Relaxed structures: GeSi7

In GeSi7, every Ge atom was replaced by C or Sn. Each began in the structure of GeSi7, and the atoms and the lattice relaxed within its symmetry.

SnSi7 (P-43m), held on the lattice of GeSi7, relaxed in PBE (ABINIT):
{"group": "P-43m", "cell": {"a": 5.5}, "sites": [["Si", "3c", 0, 0.5, 0.5], ["Si", "4e", 0.2626, 0.2626, 0.2626], ["Sn", "1a", 0, 0, 0]]}
